Relaxed structures: YScInN3

In YScInN3, one In atom in 5 was replaced by Al or Ge. All runs used one cell of 30 atoms, in which the atoms and the lattice relaxed.

Al substituting for In in YScInN3 (Imm2), 1 in 5, relaxed in PBE (Quantum ESPRESSO):
30
Lattice="4.9869 2.3483 -4.9647 4.9869 2.3483 4.9647 6.6482 -4.6946 0" pbc="T T T"
Y 4.987 2.348 -4.885
In 6.645 0.018 -3.296
In 9.977 -0.016 -3.296
N 9.956 -2.357 -3.242
N 6.666 2.36 -3.242
Sc 8.302 -2.362 -1.67
N 4.983 -0.018 -1.689
N 8.311 0.001 -1.718
N 11.639 0.02 -1.689
Sc 8.32 2.364 -1.67
Sc 4.987 2.348 -1.613
N 9.926 -2.355 -0.204
N 6.696 2.357 -0.204
N 6.616 -2.323 -0.098
N 10.006 2.325 -0.098
Y 3.332 0.043 0.019
Y 6.64 0.045 0.026
Y 9.982 -0.043 0.026
Y 13.29 -0.041 0.019
In 8.348 -2.337 1.667
N 11.627 -0.277 1.734
N 8.311 0.001 1.738
N 4.995 0.279 1.734
In 8.274 2.339 1.667
Al 4.987 2.348 2.004
N 10.067 -2.345 3.249
N 6.555 2.347 3.249
Sc 6.637 0.014 3.31
Sc 9.985 -0.012 3.31
N 8.311 0.001 4.862

Ge substituting for In in YScInN3 (Imm2), 1 in 5, spin-polarized, relaxed in PBE (Quantum ESPRESSO):
30
Lattice="5.0058 2.3505 -5.0032 5.0058 2.3505 5.0032 6.6725 -4.6971 0" pbc="T T T"
Y 5.006 2.35 -4.922
N 9.993 -2.359 -3.276
In 6.667 0.003 -3.312
In 10.017 0.001 -3.312
N 6.691 2.363 -3.276
Sc 8.324 -2.307 -1.679
N 4.99 0.005 -1.681
N 8.342 0.002 -1.703
N 11.694 -0.001 -1.681
Sc 8.36 2.311 -1.679
Sc 5.006 2.35 -1.644
N 9.93 -2.356 -0.255
N 6.755 2.36 -0.255
N 6.643 -2.324 -0.107
N 10.041 2.328 -0.107
Y 10.022 -0.052 0.039
Y 3.34 0.047 0.026
Y 13.344 -0.043 0.026
Y 6.662 0.055 0.039
In 8.36 -2.342 1.674
In 8.324 2.346 1.674
N 11.677 -0.097 1.754
N 8.342 0.002 1.753
N 5.007 0.101 1.754
Ge 5.006 2.35 2.014
N 10.111 -2.335 3.279
N 6.573 2.339 3.279
Sc 6.674 -0.031 3.357
Sc 10.01 0.034 3.357
N 8.342 0.002 4.863
